Relaxed structures from a DFT study of interstitial As in Y2O3 (Ia-3)

They can include metastable forms and reference structures, such as a clean host or a free molecule. Learned potentials proposed many of the starting structures, and made any amorphous part.

A periodic cell (AsO48Y32, net moment 1 μB), relaxed in DD-RSH-CAM:
81
Lattice="0 0 -10.6087 0 10.6087 0 10.6087 0 0" pbc="T T T"
Y 2.631 2.985 -10.592
O 3.889 1.4 -9.595
O 6.755 3.949 -9.567
O 1.465 6.644 -9.572
O 9.099 9.241 -9.566
O 9.342 1.664 -9.284
O 4.302 9.1 -9.25
O 1.345 9.364 -9.31
O 1.031 3.832 -9.23
O 6.347 6.782 -9.226
O 6.627 1.03 -9.128
O 3.908 4.261 -9.126
O 9.202 6.328 -9.13
Y 5.328 2.693 -8.324
Y 10.539 7.882 -8.258
Y 3.401 0.006 -7.95
Y 8.271 0 -7.958
Y 2.292 5.304 -7.957
Y 7.587 5.305 -7.957
As 0.803 10.598 -7.957
Y 10.542 2.719 -7.658
Y 5.326 7.92 -7.591
O 9.203 4.278 -6.787
O 3.907 6.35 -6.789
O 6.627 9.583 -6.785
O 4.311 1.514 -6.659
O 6.349 3.829 -6.689
O 1.029 6.774 -6.686
O 1.368 1.241 -6.62
O 9.341 8.948 -6.634
O 9.106 1.368 -6.349
O 1.466 3.963 -6.342
O 6.755 6.663 -6.348
O 3.892 9.212 -6.314
Y 7.947 3.003 -5.302
Y 5.28 5.3 -5.301
Y 10.6 5.307 -5.294
Y 2.63 7.626 -5.323
Y 7.892 8.253 -5.266
Y 10.547 10.545 -5.261
Y 5.33 0.002 -5.246
Y 2.641 2.347 -5.243
O 1.457 9.223 -4.258
O 6.793 1.392 -4.243
O 3.812 3.941 -4.237
O 9.104 6.669 -4.234
O 1.018 1.464 -3.889
O 9.547 3.819 -3.931
O 4.243 6.793 -3.931
O 6.321 9.144 -3.888
O 3.908 1.072 -3.804
O 6.672 4.259 -3.824
O 1.375 6.357 -3.821
O 9.207 9.541 -3.793
Y 5.294 2.665 -2.995
Y 10.593 7.941 -2.992
Y 2.277 0 -2.653
Y 7.603 0.001 -2.652
Y 2.985 5.306 -2.653
Y 8.287 5.305 -2.653
Y 10.591 2.667 -2.314
Y 5.292 7.946 -2.311
O 9.204 1.068 -1.515
O 1.375 4.252 -1.487
O 6.671 6.352 -1.484
O 3.908 9.539 -1.499
O 6.317 1.464 -1.417
O 4.243 3.817 -1.376
O 9.546 6.79 -1.376
O 1.018 9.146 -1.421
O 9.104 3.94 -1.074
O 3.811 6.67 -1.069
O 6.79 9.218 -1.061
O 1.457 1.387 -1.048
Y 5.327 -0.001 -0.055
Y 2.638 8.263 -0.063
Y 10.543 0.065 -0.043
Y 7.89 2.357 -0.042
Y 5.28 5.31 -0.005
Y 10.6 5.301 -0.013
Y 7.945 7.607 -0.005

A periodic cell (AsO48Y32, charge -1), relaxed in DD-RSH-CAM:
81
Lattice="0 0 -10.6087 0 10.6087 0 10.6087 0 0" pbc="T T T"
Y 0.009 0.118 -10.572
Y 2.772 3.009 -10.557
Y 5.365 5.304 -10.578
Y 8.039 7.631 -10.6
O 4.021 1.395 -9.596
O 9.238 9.243 -9.588
O 6.855 3.934 -9.546
O 1.539 6.762 -9.538
O 6.793 0.951 -9.325
O 9.434 1.761 -9.297
O 1.135 3.921 -9.266
O 4.412 9.066 -9.288
O 6.438 6.791 -9.234
O 3.977 4.312 -9.129
O 9.305 6.375 -9.105
O 1.615 9.614 -9.059
Y 5.583 2.548 -8.183
Y 10.603 7.985 -8.213
Y 2.387 5.333 -7.957
Y 3.438 10.566 -8.015
Y 7.632 5.354 -7.949
As 0.821 0.189 -7.79
Y 8.288 0.155 -7.842
Y 10.531 2.89 -7.765
Y 5.405 7.918 -7.588
O 9.229 4.334 -6.787
O 3.959 6.372 -6.757
O 6.768 9.416 -6.819
O 4.133 1.544 -6.685
O 6.902 1.47 -6.74
O 6.336 4.025 -6.711
O 1.117 6.792 -6.662
O 9.472 8.964 -6.522
O 1.51 3.864 -6.395
O 4.003 9.233 -6.351
O 9.61 1.437 -6.306
O 6.822 6.677 -6.313
Y 5.602 0.176 -5.433
Y 7.926 2.905 -5.434
Y 0.052 5.298 -5.272
Y 5.354 5.329 -5.29
Y 2.738 7.659 -5.307
Y 2.75 2.376 -5.225
Y 7.949 8.225 -5.24
Y 10.577 10.459 -5.127
O 3.85 3.948 -4.236
O 9.205 6.655 -4.21
O 1.559 9.206 -4.179
O 6.947 1.42 -4.084
O 1.143 1.447 -3.958
O 9.662 3.819 -3.92
O 6.743 4.252 -3.85
O 4.307 6.819 -3.905
O 6.413 9.19 -3.914
O 4.02 1.113 -3.821
O 1.46 6.349 -3.806
O 9.285 9.488 -3.7
Y 5.389 2.661 -2.983
Y 0.086 7.918 -2.931
Y 8.363 5.274 -2.677
Y 2.401 0.019 -2.639
Y 3.073 5.327 -2.626
Y 7.679 10.602 -2.613
Y 0.077 2.685 -2.314
Y 5.38 7.97 -2.324
O 9.316 1.076 -1.495
O 1.47 4.28 -1.482
O 6.752 6.348 -1.497
O 3.981 9.538 -1.519
O 6.381 1.477 -1.419
O 4.338 3.839 -1.37
O 9.624 6.795 -1.365
O 1.109 9.162 -1.318
O 9.214 3.959 -1.082
O 6.865 9.197 -1.069
O 1.572 1.411 -1.043
O 3.878 6.703 -1.036
Y 5.417 0.001 -0.076
Y 7.955 2.369 -0.074
Y 0.082 5.354 -0.016
Y 2.742 8.303 -0.019

A periodic cell (AsO48Y32, charge -2, net moment 1 μB), relaxed in DD-RSH-CAM:
81
Lattice="0 0 -10.6087 0 10.6087 0 10.6087 0 0" pbc="T T T"
Y 5.375 5.289 -10.59
Y 0.078 5.352 -10.601
Y 8.063 7.644 -10.584
Y 0.097 0.108 -10.48
Y 2.761 3.002 -10.54
O 4.04 1.384 -9.637
O 6.867 3.92 -9.551
O 1.565 6.702 -9.56
O 9.256 9.272 -9.555
O 6.8 0.934 -9.33
O 4.454 9.018 -9.338
O 9.447 1.731 -9.249
O 1.104 3.904 -9.238
O 6.452 6.776 -9.241
O 1.63 9.469 -9.219
O 3.973 4.306 -9.13
O 9.319 6.402 -9.097
Y 5.567 2.535 -8.194
Y 0.071 8.068 -8.225
Y 3.449 10.513 -8.084
Y 2.374 5.329 -7.954
Y 7.64 5.356 -7.952
Y 8.29 0.179 -7.806
Y 10.503 2.883 -7.703
As 0.986 0.406 -7.579
Y 5.415 7.904 -7.597
O 9.207 4.363 -6.754
O 3.957 6.369 -6.766
O 6.775 9.41 -6.828
O 4.137 1.512 -6.723
O 6.839 1.47 -6.749
O 6.31 4.036 -6.729
O 1.121 6.81 -6.662
O 9.491 9.029 -6.542
O 1.494 3.899 -6.369
O 4.02 9.211 -6.376
O 6.826 6.677 -6.314
O 9.414 1.505 -6.167
Y 5.576 0.168 -5.454
Y 7.875 2.91 -5.425
Y 2.72 2.327 -5.287
Y 0.044 5.309 -5.263
Y 5.336 5.327 -5.298
Y 2.728 7.681 -5.319
Y 7.966 8.242 -5.262
Y 10.538 10.542 -5.123
O 3.835 3.927 -4.26
O 9.193 6.666 -4.211
O 1.543 9.222 -4.192
O 6.907 1.414 -4.081
O 4.003 1.095 -3.851
O 1.133 1.47 -3.928
O 9.663 3.844 -3.888
O 4.301 6.817 -3.918
O 6.422 9.177 -3.927
O 6.713 4.264 -3.826
O 1.456 6.36 -3.802
O 9.268 9.489 -3.707
Y 5.362 2.647 -2.991
Y 0.081 7.94 -2.944
Y 8.366 5.277 -2.665
Y 2.388 0.015 -2.647
Y 3.065 5.306 -2.643
Y 7.688 10.607 -2.619
Y 0.075 2.68 -2.294
Y 5.396 7.954 -2.337
O 3.996 9.526 -1.554
O 9.331 1.066 -1.471
O 1.468 4.28 -1.466
O 6.767 6.349 -1.484
O 6.391 1.48 -1.421
O 4.328 3.819 -1.372
O 9.631 6.799 -1.36
O 1.113 9.161 -1.364
O 9.207 3.954 -1.062
O 3.91 6.662 -1.074
O 6.886 9.194 -1.083
O 1.586 1.413 -1.035
Y 7.978 2.336 -0.059
Y 2.741 8.271 -0.06
Y 5.432 10.598 -0.096

A periodic cell (AsO48Y32, charge -3), relaxed in DD-RSH-CAM:
81
Lattice="0 0 -10.6087 0 10.6087 0 10.6087 0 0" pbc="T T T"
Y 0.078 5.348 -10.583
Y 5.382 5.274 -10.598
Y 8.082 7.652 -10.573
Y 2.75 2.996 -10.518
Y 0.167 0.107 -10.404
O 4.048 1.37 -9.665
O 6.878 3.908 -9.554
O 1.586 6.657 -9.576
O 9.273 9.287 -9.536
O 4.468 8.97 -9.38
O 6.806 0.914 -9.336
O 1.63 9.372 -9.321
O 9.459 1.702 -9.22
O 1.088 3.898 -9.221
O 6.464 6.765 -9.247
O 3.976 4.298 -9.126
O 9.326 6.412 -9.089
Y 5.554 2.518 -8.204
Y 0.123 8.116 -8.23
Y 3.424 10.473 -8.134
Y 7.642 5.354 -7.95
Y 2.368 5.327 -7.949
Y 8.294 0.19 -7.784
Y 10.491 2.874 -7.66
Y 5.416 7.899 -7.609
As 1.137 0.617 -7.372
O 6.814 1.476 -6.761
O 3.957 6.371 -6.773
O 6.779 9.406 -6.839
O 4.161 1.489 -6.75
O 6.287 4.042 -6.741
O 9.183 4.381 -6.715
O 1.124 6.833 -6.662
O 9.506 9.07 -6.562
O 4.029 9.194 -6.397
O 1.49 3.961 -6.344
O 6.827 6.679 -6.316
O 9.302 1.513 -6.105
Y 5.556 0.169 -5.478
Y 2.676 2.284 -5.352
Y 7.834 2.925 -5.42
Y 0.041 5.32 -5.255
Y 5.318 5.328 -5.301
Y 2.722 7.702 -5.325
Y 7.979 8.258 -5.276
Y 10.524 0.001 -5.134
O 3.832 3.923 -4.269
O 9.18 6.676 -4.209
O 1.54 9.227 -4.194
O 6.874 1.415 -4.083
O 3.986 1.082 -3.877
O 1.123 1.486 -3.884
O 9.666 3.858 -3.865
O 4.296 6.822 -3.929
O 6.424 9.168 -3.938
O 6.696 4.273 -3.813
O 1.453 6.37 -3.796
O 9.253 9.488 -3.712
Y 5.333 2.636 -3.002
Y 0.076 7.962 -2.953
Y 2.378 0.016 -2.655
Y 3.058 5.288 -2.657
Y 8.37 5.278 -2.658
Y 7.69 0.002 -2.628
Y 0.075 2.674 -2.276
Y 5.408 7.943 -2.349
O 4.008 9.515 -1.582
O 9.332 1.062 -1.46
O 1.467 4.277 -1.454
O 6.78 6.348 -1.474
O 6.39 1.477 -1.424
O 4.319 3.8 -1.369
O 9.635 6.801 -1.356
O 1.116 9.166 -1.402
O 3.936 6.626 -1.106
O 6.901 9.19 -1.093
O 1.594 1.414 -1.016
O 9.2 3.95 -1.045
Y 7.992 2.308 -0.052
Y 2.739 8.24 -0.104
Y 5.434 10.581 -0.106

A periodic cell (AsO48Y32, charge +4, atomic moments summing to 0.9 μB), relaxed in r2SCAN:
81
Lattice="0 0 -10.6087 0 10.6087 0 10.6087 0 0" pbc="T T T"
O 3.808 1.357 -9.583
O 6.746 3.882 -9.614
O 9.121 9.202 -9.598
O 1.476 6.687 -9.532
O 9.571 1.462 -9.251
O 1.03 3.79 -9.283
O 6.323 6.763 -9.239
O 4.269 9.091 -9.235
O 1.394 9.579 -9.176
O 6.686 1.007 -9.129
O 3.907 4.235 -9.124
O 9.229 6.298 -9.082
Y 0.014 8.062 -8.464
Y 5.29 2.598 -8.329
Y 7.455 5.261 -8.098
Y 8.288 0.013 -7.996
Y 2.315 5.228 -8.028
Y 3.007 10.58 -7.992
Y 0.077 2.547 -7.683
Y 5.264 7.959 -7.633
O 1.368 0.983 -6.831
O 3.819 6.358 -6.787
O 6.683 9.56 -6.801
O 4.28 1.446 -6.716
O 6.388 3.797 -6.722
O 9.588 9.046 -6.69
O 9.343 4.612 -6.586
O 0.659 6.545 -6.579
O 9.134 1.456 -6.393
O 1.561 3.809 -6.414
As 9.5 6.38 -6.421
O 6.838 6.654 -6.332
O 3.813 9.212 -6.349
Y 5.284 0.001 -5.312
Y 10.604 0.017 -5.291
Y 2.719 2.198 -5.34
Y 7.893 2.959 -5.265
Y 5.258 5.255 -5.316
Y 7.822 8.427 -5.297
Y 2.724 7.645 -5.236
Y 0.508 4.765 -4.803
O 9.335 6.54 -4.654
O 6.795 1.368 -4.271
O 3.726 3.923 -4.292
O 1.485 9.248 -4.281
O 1.021 1.549 -3.96
O 4.29 6.796 -3.945
O 6.305 9.136 -3.918
O 3.93 1.021 -3.822
O 9.507 3.713 -3.847
O 6.636 4.244 -3.826
O 1.463 6.376 -3.751
O 9.196 9.498 -3.835
Y 5.279 2.615 -2.98
Y 0.044 7.992 -2.998
Y 2.331 10.603 -2.652
Y 8.239 5.199 -2.587
Y 3.076 5.302 -2.595
Y 7.59 10.594 -2.634
Y 5.303 7.953 -2.304
Y 10.582 2.559 -2.234
O 1.352 4.255 -1.583
O 9.204 0.997 -1.486
O 6.67 6.312 -1.501
O 9.527 6.749 -1.493
O 3.917 9.548 -1.504
O 6.337 1.469 -1.394
O 4.252 3.786 -1.381
O 1.04 9.086 -1.405
O 1.489 1.345 -1.059
O 9.09 3.909 -1.018
O 3.825 6.678 -1.031
O 6.791 9.199 -1.043
Y 0.021 5.28 -0.052
Y 7.93 2.27 -0.007
Y 2.659 2.943 -0.029
Y 5.272 5.276 -0.027
Y 7.924 7.596 -0.05
Y 2.677 8.293 -0.023
Y -0.001 10.599 -0.041
Y 5.293 10.591 -0.019

A periodic cell (AsO48Y32, charge +2, atomic moments summing to 0.8 μB), relaxed in r2SCAN:
81
Lattice="0 0 -10.6087 0 10.6087 0 10.6087 0 0" pbc="T T T"
Y 7.938 2.323 -10.571
Y 2.635 3.021 -10.608
Y 5.289 5.319 -10.601
Y 2.651 8.3 -10.586
Y 10.595 0.032 -10.549
O 3.856 1.436 -9.63
O 6.775 3.945 -9.554
O 1.465 6.68 -9.573
O 9.078 9.234 -9.585
O 9.533 1.501 -9.152
O 1.029 3.83 -9.216
O 9.172 6.289 -9.167
O 6.312 6.821 -9.211
O 4.261 9.143 -9.239
O 6.668 1.049 -9.107
O 3.9 4.295 -9.097
O 1.321 9.587 -8.887
Y 10.514 7.854 -8.43
Y 5.312 2.695 -8.3
Y 3.118 0.095 -8.065
Y 2.309 5.334 -7.962
Y 8.255 10.584 -7.972
Y 7.587 5.309 -7.948
Y 0.01 2.702 -7.607
Y 5.275 7.956 -7.619
O 1.46 1.113 -6.882
O 9.21 4.266 -6.77
O 3.929 6.346 -6.775
O 9.496 9.035 -6.771
O 6.603 9.582 -6.79
O 4.272 1.531 -6.684
O 6.349 3.826 -6.666
O 1.022 7.031 -6.632
O 9.149 1.338 -6.272
O 1.478 4.006 -6.336
O 6.78 6.702 -6.339
O 3.578 9.287 -6.332
Y 0.802 9.806 -6.113
Y 5.24 0.014 -5.278
Y 2.662 2.356 -5.334
Y 5.318 5.292 -5.29
Y 10.578 5.369 -5.294
Y 7.907 8.311 -5.321
Y 7.909 3.06 -5.244
Y 2.754 7.49 -5.215
As 9.786 0.823 -4.486
O 6.702 1.4 -4.281
O 3.797 3.941 -4.259
O 9.11 6.768 -4.233
O 1.574 9.149 -4.198
O 0.963 1.462 -3.97
O 9.579 3.906 -3.909
O 4.32 6.752 -3.874
O 6.345 9.148 -3.911
O 9.271 9.646 -3.851
O 3.843 1.076 -3.808
O 6.678 4.271 -3.79
O 1.376 6.335 -3.779
Y 5.262 2.672 -2.986
Y 0.027 7.947 -2.955
Y 7.549 0.066 -2.61
Y 2.991 5.297 -2.613
Y 8.286 5.347 -2.639
Y 2.298 10.598 -2.609
Y 5.297 7.972 -2.289
Y 10.543 2.7 -2.249
O 1.356 4.26 -1.485
O 6.662 6.366 -1.479
O 3.905 9.58 -1.48
O 9.208 1.028 -1.404
O 6.338 1.52 -1.378
O 4.241 3.831 -1.364
O 9.558 6.813 -1.37
O 1.026 9.131 -1.304
O 6.782 9.252 -1.051
O 1.462 1.398 -1.045
O 9.089 3.932 -1.038
O 3.788 6.708 -1.013
Y 5.316 0.019 -0.02
Y 10.589 5.291 -0.018
Y 7.912 7.618 -0.014

A periodic cell (AsO48Y32, atomic moments summing to 0.8 μB), relaxed in r2SCAN:
81
Lattice="0 0 -10.6087 0 10.6087 0 10.6087 0 0" pbc="T T T"
As 2.652 0.748 -10.599
Y 5.359 5.317 -10.602
Y 10.559 10.548 -10.545
O 1.488 6.62 -9.589
O 6.819 3.911 -9.541
O 9.086 9.203 -9.544
O 4.013 1.354 -9.351
O 9.569 1.473 -9.226
O 1.004 3.874 -9.216
O 6.358 6.801 -9.219
O 4.265 9.092 -9.245
O 6.723 1.015 -9.133
O 3.955 4.294 -9.085
O 9.198 6.314 -9.137
O 1.331 9.356 -8.943
Y 5.373 2.644 -8.252
Y 10.569 7.889 -8.249
Y 2.299 5.322 -7.925
Y 7.622 5.297 -7.946
Y 2.952 10.538 -7.872
Y 8.297 10.591 -7.946
Y 0.016 2.637 -7.629
Y 5.309 7.951 -7.61
O 1.377 1.034 -6.79
O 9.241 4.253 -6.803
O 3.929 6.344 -6.795
O 6.678 9.557 -6.798
O 6.374 3.809 -6.661
O 1.043 6.764 -6.66
O 9.545 9.094 -6.666
O 4.279 1.48 -6.635
O 9.114 1.373 -6.353
O 1.495 3.915 -6.346
O 6.797 6.669 -6.345
O 3.823 9.205 -6.317
Y 2.653 2.301 -5.304
Y 7.96 2.982 -5.304
Y 0.001 5.285 -5.301
Y 5.305 5.283 -5.312
Y 2.653 7.593 -5.304
Y 7.959 8.281 -5.306
Y 5.314 10.597 -5.292
Y 10.602 10.599 -5.314
O 6.801 1.372 -4.258
O 3.812 3.915 -4.265
O 9.12 6.671 -4.264
O 1.486 9.208 -4.289
O 1.027 1.482 -3.972
O 4.264 6.762 -3.952
O 9.544 3.812 -3.95
O 6.374 9.092 -3.944
O 3.931 1.036 -3.816
O 6.674 4.253 -3.809
O 1.376 6.346 -3.817
O 9.237 9.557 -3.811
Y 5.293 2.638 -2.979
Y 10.607 7.953 -2.998
Y 3.006 5.323 -2.688
Y 8.292 5.296 -2.664
Y 2.356 10.544 -2.728
Y 7.619 10.592 -2.663
Y 10.538 2.646 -2.358
Y 5.345 7.888 -2.364
O 3.978 9.356 -1.668
O 9.197 1.014 -1.476
O 1.344 4.304 -1.53
O 6.715 6.312 -1.473
O 6.343 1.471 -1.382
O 4.296 3.872 -1.396
O 9.553 6.805 -1.392
O 1.04 9.101 -1.364
O 1.307 1.379 -1.253
O 9.094 3.913 -1.069
O 6.829 9.201 -1.068
O 3.817 6.618 -1.023
Y 5.353 10.543 -0.063
Y 7.956 2.281 0
Y 2.645 3.36 -0.006
Y 10.551 5.322 -0.008
Y 7.956 7.602 0
Y 2.654 8.255 -0.001
